La2Zn3Ag5 (C2)

La2Zn3Ag5 was derived from LaZn4 (Cmcm) by replacing 62.5% of the Zn by Ag in an ordered pattern.

We optimised the atoms and lattice with plane-wave r2SCAN in VASP, keeping the symmetry. We then ran the hybrid HSE06 (VASP) on the result. For comparison we relaxed it with PBEsol (VASP) and the machine-learned potential PET-OMat-S.

Computing times, on virtual CPUs of a shared Intel Xeon server
Method | k-points | One run
r2SCAN (VASP) | 6×6×5 | not given
r2SCAN (GPAW) | 6×6×5 | 7.9 min on 8 CPUs
PBEsol (VASP) | 6×6×5 | not given
HSE06 (VASP) | 6×6×6 | not given
PET-OMat-S | n/a | under 1 s on 1 CPU
One run is the wall time to compute the 10-atom cell from scratch, at fixed geometry with those k-points, plus any analysis of its bands, orbitals and charges, which differs between methods. HSE06 (VASP) takes its exact exchange from every second k-point along each axis.

HSE06 tends to make a metal's bands too wide and its moments too large, so a GGA is often nearer to measurement. The density of states is a broadened average over interpolated bands, and can be 20% or more from the value at the Fermi level itself.

The crystal is monoclinic (C2). Its primitive cell in fractional coordinates:
a, b, c = 6.449, 6.449, 5.83 Å; α, β, γ = 89.71°, 90.29°, 117.95°
Ag 0.3471 0.674 0.7417
Ag 0.674 0.3471 0.2583
Ag 0.0804 0.8992 0.7318
Ag 0.8992 0.0804 0.2682
Ag 0.2947 0.2947 0
Zn 0.2982 0.2982 0.5
Zn 0.6928 0.6928 0.5
Zn 0.7064 0.7064 0
La 0.7781 0.2291 0.757
La 0.2291 0.7781 0.243

At 0 K, PET-OMat-S finds almost no stiffness against one strain.

Property | r2SCAN | HSE06 | PBEsol | PET-OMat-S
Formation energy (eV/atom) | −0.217 | n/a | −0.193 | −0.233
Volume per atom (Å³) | 21.42 | n/a | 20.68 | 22.05
Density of states within 0.4 eV of E_F (states/eV per atom) | 0.62 | 0.53 | 0.63 | n/a

It has no band gap in r2SCAN. It has none in HSE06 either.